Relaxed structures: Ti2FeCo

The amount of Mn in Ti2FeCo was varied, by putting it in place of one Co atom in cells of 32 and 16 atoms. In each cell the atoms and the lattice relaxed.

Mn substituting for Co in Ti2FeCo (P4/mmm), 12.5% Mn, spin-polarized, relaxed in PBE:
{"group": "I4/mmm", "cell": {"a": 8.401, "c": 11.847}, "sites": [["Co", "2b", 0, 0, 0.5], ["Co", "4c", 0, 0.5, 0], ["Co", "4d", 0, 0.5, 0.25], ["Co", "4e", 0, 0, 0.2503], ["Fe", "8f", 0.25, 0.25, 0.25], ["Fe", "8h", 0.249, 0.249, 0.5], ["Mn", "2a", 0, 0, 0], ["Ti", "16n", 0, 0.2484, 0.1241], ["Ti", "16n", 0, 0.2503, 0.3746]]}

Mn substituting for Co in Ti2FeCo (P4/mmm), 25% Mn, spin-polarized, relaxed in PBE:
{"group": "I4/mmm", "cell": {"a": 5.934, "c": 11.851}, "sites": [["Co", "2b", 0, 0, 0.5], ["Co", "4e", 0, 0, 0.25], ["Fe", "4c", 0, 0.5, 0], ["Fe", "4d", 0, 0.5, 0.25], ["Mn", "2a", 0, 0, 0], ["Ti", "16m", 0.2483, 0.2483, 0.1243]]}
